Relaxed structures: TiNiSi

In TiNiSi, a fraction x of the Si atoms was replaced by Ge. Every composition used one cell of 12 atoms with 4 of these sites, and the atoms and the lattice relaxed.

Ti2Ni2SiGe (P-4m2), relaxed in PBEsol (VASP):
{"group": "P-4m2", "cell": {"a": 3.927, "c": 5.555}, "sites": [["Ge", "1d", 0, 0, 0.5], ["Ni", "2g", 0, 0.5, 0.2438], ["Si", "1b", 0.5, 0.5, 0], ["Ti", "1a", 0, 0, 0], ["Ti", "1c", 0.5, 0.5, 0.5]]}
